Relaxed structures: PtPdSi

In PtPdSi, a fraction x of the Si atoms was replaced by Ge. Every composition used one cell of 9 atoms with 3 of these sites, and the atoms and the lattice relaxed.

PtPdGe (P-62m), relaxed in PBEsol (VASP):
{"group": "P-62m", "cell": {"a": 6.594, "c": 3.6}, "sites": [["Ge", "1b", 0, 0, 0.5], ["Ge", "2c", "1/3", "2/3", 0], ["Pd", "3g", 0, 0.6054, 0.5], ["Pt", "3f", 0, 0.2676, 0]]}
